Computed properties of LiScBr4 (P2/m)

This crystal was built from LiYI4 (P2/m) by replacing Y by Sc, then replacing I by Br.

We optimised the atoms and lattice with plane-wave HSE06+D3 in VASP, keeping the symmetry. We then ran the hybrid HISS+SOC (our DFT code) on the result. For comparison we relaxed it with r2SCAN+D3(BJ) (our DFT code).

Computing times, on virtual CPUs of a shared AMD EPYC server
Method | k-points | One run
HSE06+D3 (VASP) | 3×4×3 | not given
r2SCAN+D3(BJ) (our DFT code) | 4×6×4 | 25 s on 1 CPU
r2SCAN (VASP) | 4×6×4 | not given
TASK (GPAW) | 4×6×4 | not given
HISS+SOC (our DFT code) | 2×3×2 | 1.8 min on 1 CPU
HSE06+BSE (VASP) | 5×9×5 | not given
One run is the wall time to compute the 6-atom cell from scratch, at fixed geometry with those k-points, plus any analysis of its bands, orbitals and charges, which differs between methods. Semilocal runs correct the energies, forces and stresses of HSE06+D3 (VASP) for a coarse k-mesh, and a single run's time leaves them out. The time of a method with +BSE in its name includes its semilocal bands and screening, but not the run whose gap it borrows.

The formation energy's elemental references include the Br2 molecule. HSE06+D3 (VASP): In tests on layered crystals, this functional mostly had a layer's own lattice within 1%, but put the layers 2 to 3% too far apart. HISS is a doubly range-separated hybrid on PBE, with exact exchange only at middle range. The HSE06+D3 k-mesh is coarse, which can put its gap about 0.05 eV off.

Band gap (eV): HSE06+D3 gives 3.67, r2SCAN+D3(BJ) gives 2.68, HISS+SOC gives 4.11
Formation energy (eV/atom): r2SCAN+D3(BJ) gives −2.072
Volume per atom (Å³): HSE06+D3 gives 27.93, r2SCAN+D3(BJ) gives 26.78
Highest TO phonon at Γ (cm⁻¹): HSE06+D3 gives 323, r2SCAN+D3(BJ) gives 326

In HSE06+D3 the conduction edge is mainly Sc d. The machine-learned potential PET-OMAD-S+D3(BJ) disagrees on the volume per atom, giving 24.52 Å³. Excitons were added by the Bethe-Salpeter equation (HSE06+BSE, in VASP), on r2SCAN bands moved rigidly to the gap of HSE06+D3. In tests, such excitons' binding energies lay 10 to 90% above those of published calculations. The ions are held still. In a polar crystal their screening weakens the real binding, at times severalfold if it is well under 1 eV. HSE06's gap is often 1 to 3 eV too narrow in a wide-gap crystal, and about 1 eV in a thin film, which puts the excitons too low by as much, and an index up to 15% too high. In HSE06+BSE, the lowest direct exciton's binding energy is 1.12 eV and the lowest bright exciton's energy is 3.10 eV. The binding energy counts from the smallest direct gap, and that exciton is dark or weak.

At 0 K, HSE06+D3 finds no imaginary vibration at the zone centre.

The crystal is monoclinic (P2/m). Its primitive cell in JSON:
{"lattice_angstrom": [[-2.0684, 0.0, 6.4449], [0.0, -3.8743, 0.0], [6.7134, 0.0, -0.0037]], "species": ["Li", "Sc", "Br", "Br", "Br", "Br"], "fractional": [[0.0, 0.0, 0.0], [0.0, 0.5, 0.5], [0.7596, 0.0, 0.2713], [0.2404, 0.0, 0.7287], [0.2222, 0.5, 0.2463], [0.7778, 0.5, 0.7537]]}

Li has 6 Br at 2.69 to 2.79 Å; Sc has 6 Br at 2.59 to 2.69 Å.